ZrTiH2 (Pmmm)

The starting structure is that of TiH (P4_2/mmc), with half of the Ti replaced by Zr in one ordered arrangement.

Method
PBE: plane-wave DFT (ABINIT), gave the structure
PET-OMAD-S: machine-learned potential, relaxed for itself
LAK: meta-GGA DFT (VASP), at the PBE geometry

Computing times, on virtual CPUs of a shared server
Method | k-points | One run
PBE (ABINIT) | 12×12×8 | 2.1 min on 8 CPUs
LAK (VASP) | 12×12×8 | not given
PET-OMAD-S | n/a | under 1 s on 1 CPU
One run is the wall time to compute the 4-atom cell from scratch, at fixed geometry with those k-points, plus any analysis of its bands, orbitals and charges, which differs between methods.

The density of states is a broadened average over interpolated bands, and can be 20% or more from the value at the Fermi level itself. The Fermi velocity is from interpolated bands, which at times puts it 10 to 20% too low.

Structure
Orthorhombic, Pmmm (No. 47), with a = 3.069 Å, b = 3.148 Å, c = 4.799 Å
H 2q (0, 0, 0.230)
Ti 1b (1/2, 0, 0)
Zr 1g (0, 1/2, 1/2)

Properties
Method | Formation energy (eV/atom) | Volume per atom (Å³) | Density of states at E_F (states/eV per atom) | Mean Fermi velocity (10⁵ m/s)
PBE | −0.374 | 11.59 | 0.59 | 2.8
PET-OMAD-S | −0.434 | 11.26 | n/a | n/a
LAK | n/a | n/a | 0.45 | 3.4

It has no band gap in PBE, and the states at the Fermi level are mainly Ti d and Zr d.

Stability
At 0 K, PET-OMAD-S finds almost no stiffness against one strain.